Computed properties of Rb3AgCr2O8 (P-3m1)

This crystal was modelled from K3NaCr2O8 (P-3m1) by replacing Na by Ag, then replacing K by Rb.

We optimised the atoms and lattice with plane-wave PBE in VASP, keeping the symmetry. We then ran PBE+U (GPAW; U = 3.7 eV on Cr 3d) on the result. For comparison we relaxed it with the machine-learned potential MACE-MPA-0.

Computing times, on virtual CPUs of a shared server
Method | k-points | One run
PBE (VASP) | 5×5×3 | not given
PBE+U (GPAW) | 5×5×3 | 4.1 min on 2 CPUs
MACE-MPA-0 | n/a | under 1 s on 1 CPU
One run is the wall time to compute the 14-atom cell from scratch, at fixed geometry with those k-points, plus any analysis of its bands, orbitals and charges, which differs between methods.

The properties listed below are for a state with no moment on Cr.

Trigonal, P-3m1 (No. 164), with a = 6.070 Å, c = 7.919 Å
O 6i (0.1839, 0.3677, 0.194), 2d (1/3, 2/3, 0.473)
Ag 1a (0, 0, 0)
Rb 1b (0, 0, 1/2), 2d (2/3, 1/3, 0.171)
Cr 2d (1/3, 2/3, 0.267)

Band gap (eV): PBE gives 2.45, PBE+U gives 2.70
Formation energy (eV/atom): PBE gives −1.809
Volume per atom (Å³): PBE gives 18.05, MACE-MPA-0 gives 18.71
Bulk modulus (GPa): MACE-MPA-0 gives 26

In PBE the gap is nearly direct; the valence edge is mainly Ag d and O p; the conduction edge is mainly Cr d.

At 0 K, PBE finds no imaginary vibration at the zone centre, though MACE-MPA-0 finds it unstable, with imaginary vibration in a supercell of 56 atoms (down to 28i cm⁻¹).